Trigonal LiSc2NbO6 from first principles

This crystal was built from LiLa2NbO6 (R3) by replacing La by Sc.

Structure relaxed by PBEsol in our DFT code. Also run on that structure: G0W0@r2SCAN (VASP). Relaxed separately: the machine-learned potential MACE-MPA-0.

Computing times, on virtual CPUs of a shared AMD EPYC server
Method | k-points | One run
PBEsol (our DFT code) | 6×6×6 | 33 s on 1 CPU
r2SCAN (our DFT code) | 6×6×6 | 28 s on 1 CPU
TASK (VASP) | 6×6×6 | not given
HSE12s (our DFT code) | 3×3×3 | 36 s on 1 CPU
HSE06 (our DFT code) | 3×3×3 | 34 s on 1 CPU
G0W0@r2SCAN (VASP) | 4×4×4 | not given
evGW@r2SCAN (VASP) | 3×3×3 | not given
HSE06+BSE (VASP) | 5×5×5 | not given
MACE-MPA-0 | n/a | under 1 s on 1 CPU
One run is the wall time to compute the 10-atom cell from scratch, at fixed geometry with those k-points, plus any analysis of its bands, orbitals and charges, which differs between methods. The time of a method with +BSE in its name includes its semilocal bands and screening, but not the run whose gap it borrows.

The G0W0@r2SCAN gap is rough, as its basis and k-mesh aren't fully converged.

The crystal is trigonal (R3). Its primitive cell in extended XYZ format, in Å:
10
Lattice="2.6304 1.5187 4.7499 -2.6304 1.5187 4.7499 0 -3.0373 4.7499" pbc="T T T"
Li 0 0 13.973
O -1.513 0.062 8.625
O 0.703 -1.341 8.625
O 0.81 1.28 8.625
O -0.783 -1.54 6.369
O 1.725 0.092 6.369
O -0.942 1.448 6.369
Nb 0 0 7.194
Sc 0 0 3.026
Sc 0 0 10.102

Li has 3 O at 2.03 Å; Sc has 6 O at 2.02 to 2.20 Å; Nb has 6 O at 1.91 to 2.08 Å.

Property | Method and value
Band gap (eV) | PBEsol gives 3.81, G0W0@r2SCAN gives 5.81
Formation energy (eV/atom) | PBEsol gives −3.098, MACE-MPA-0 gives −3.137
Volume per atom (Å³) | PBEsol gives 11.38, MACE-MPA-0 gives 12.01
Mean static permittivity | PBEsol gives 21.0
Bulk modulus (GPa) | PBEsol gives 111, MACE-MPA-0 gives 92
Harmonic-mean electron mass (m_e) | PBEsol gives 2.398

In PBEsol the gap is indirect; the valence edge is mainly O p; the conduction edge is mainly Nb d and Sc d. evGW@r2SCAN tends to overestimate gaps. The self-consistent evGW@r2SCAN in the program VASP gives a band gap of 6.54 eV. Excitons were added by the Bethe-Salpeter equation (HSE06+BSE, in VASP), on PBEsol bands moved rigidly to the gap of HSE06. In tests, such excitons' binding energies lay up to 35% above those of published calculations. The ions are held still. In a polar crystal their screening weakens the real binding, at times severalfold if it is well under 1 eV. The equation's k-mesh and limited bands can put its refractive index 5% off, or 10% near the absorption edge. HSE06's gap is often 1 to 3 eV too narrow in a wide-gap crystal, and about 1 eV in a thin film, which puts the excitons too low by as much, and an index up to 15% too high. In HSE06+BSE, the lowest direct exciton's binding energy is 1.13 eV, the lowest bright exciton's energy is 4.61 eV and the mean refractive index at 589 nm is 2.22. The binding energy counts from the smallest direct gap, and that exciton is dark or weak.

At 0 K, PBEsol finds no imaginary vibration at the zone centre.